Relaxed structures: CdS

In CdS, a fraction x of the Cd atoms was replaced by Zn. Every composition used one cell of 12 atoms with 6 of these sites, and the atoms and the lattice relaxed.

CdS (P63mc), relaxed in PBE (VASP):
{"group": "P6_3mc", "cell": {"a": 4.2, "c": 6.835}, "sites": [["Cd", "2b", "1/3", "2/3", 0.5002], ["S", "2b", "1/3", "2/3", 0.8768]]}

ZnCd5S6 (P31m), relaxed in PBE (VASP):
{"group": "P31m", "cell": {"a": 7.168, "c": 6.745}, "sites": [["Cd", "2b", "1/3", "2/3", 0.5006], ["Cd", "3c", 0, 0.3262, 0.9983], ["S", "1a", 0, 0, 0.1497], ["S", "2b", "1/3", "2/3", 0.1197], ["S", "3c", 0, 0.3133, 0.6172], ["Zn", "1a", 0, 0, 0.5012]]}

Zn2CdS3 (Cmc21), relaxed in PBE (VASP):
{"group": "Cmc2_1", "cell": {"a": 11.884, "b": 6.866, "c": 6.464}, "sites": [["Cd", "4a", 0, 0.3268, 0.0003], ["S", "4a", 0, 0.3123, 0.6035], ["S", "8b", 0.1776, 0.1562, 0.1333], ["Zn", "8b", 0.1698, 0.1633, 0.4993]]}

Zn5CdS6 (P31m), relaxed in PBE (VASP):
{"group": "P31m", "cell": {"a": 6.761, "c": 6.391}, "sites": [["Cd", "1a", 0, 0, 0.9985], ["S", "1a", 0, 0, 0.5981], ["S", "2b", "1/3", "2/3", 0.6279], ["S", "3c", 0, 0.3549, 0.1302], ["Zn", "2b", "1/3", "2/3", 0.9982], ["Zn", "3c", 0, 0.3395, 0.4995]]}

ZnS (P63mc), relaxed in PBE (VASP):
{"group": "P6_3mc", "cell": {"a": 3.846, "c": 6.307}, "sites": [["S", "2b", "1/3", "2/3", 0.1243], ["Zn", "2b", "1/3", "2/3", 0.4987]]}
